Computed properties of Mn3Fe3PdNi (Cmcm)

This crystal was derived from Mn3Fe3PdNi (C2/m; itself made from Fe3Pd by substitution) by rearranging the Ni and Pd atoms into a pattern of space group Cmcm.

Method
The geometry is from PBEsol (Quantum ESPRESSO, 45 Ry cutoff) under symmetry constraints. Single-point runs followed with r2SCAN (VASP). Values from the machine-learned potential MACE-MPA-0 follow a separate relaxation.

Computing times, on virtual CPUs of a shared Intel Xeon server
Method | k-points | One run
PBEsol (Quantum ESPRESSO) | 6×6×6 | 12 min on 16 CPUs
r2SCAN (VASP) | 6×6×6 | not given
MS-PBEl (VASP) | 6×6×6 | not given
MACE-MPA-0 | n/a | under 1 s on 1 CPU
PBEsol+DMFT (w2dynamics) | 6×6×6 | not given
One run is the wall time to compute the 16-atom cell from scratch, at fixed geometry with those k-points, plus any analysis of its bands, orbitals and charges, which differs between methods. DMFT's k-points and times are for primitive cells, which can have fewer atoms, and one run covers its bands and all the iterations of its loop.

The formation energy's elemental references include antiferromagnetic fcc Mn. The spins were started parallel, and another order may lie lower. The k-mesh alone can make changes of about 3% in the density of states, so its trend here is hardly resolved.

Structure
The crystal is orthorhombic (Cmcm). Its primitive cell in POSCAR format:
Mn3Fe3PdNi
1.0
4.0511 -4.0288 -0.0026
4.0511 4.0288 -0.0026
0.0037 0 5.8169
Mn Fe Ni Pd
6 6 2 2
Direct
0.7589 0.2408 0.25
0.2411 0.7592 0.75
0.7585 0.7585 0.25
0.2415 0.2415 0.75
0.2408 0.7589 0.25
0.7592 0.2411 0.75
0.5 0 0
0 0.5 0.5
0 0.5 0
0.5 0 0.5
0.2406 0.2406 0.25
0.7594 0.7594 0.75
0 0 0
0 0 0.5
0.5 0.5 0.5
0.5 0.5 0

Properties
Method | Formation energy (eV/atom) | Spin moment per atom (μB) | Volume per atom (Å³) | Bulk modulus (GPa)
PBEsol | 0.133 | 2.04 | 11.87 | n/a
MACE-MPA-0 | 0.066 | n/a | 12.75 | 137
r2SCAN | n/a | 2.46 | n/a | n/a

It has no band gap in PBEsol, and the states at the Fermi level are mainly Fe d and Mn d. Dynamical mean-field theory (PBEsol+DMFT in w2dynamics; U = 6.6 eV and J = 0.82 eV on Fe d; U = 6 eV and J = 0.76 eV on Mn d; U = 8.5 eV and J = 0.93 eV on Ni d; U = 5.1 eV and J = 0.7 eV on Pd d) describes the paramagnet at 600 K. Such results depend on U and J. The paramagnet is a bad metal, in which d electrons of Mn and Fe scatter too strongly to form quasiparticles, so it has no mass enhancement. It has unscreened d moments of up to 3.3 μB.

Stability
At 0 K, MACE-MPA-0 finds no imaginary vibration at the zone centre. In PBEsol it is unstable against its elements.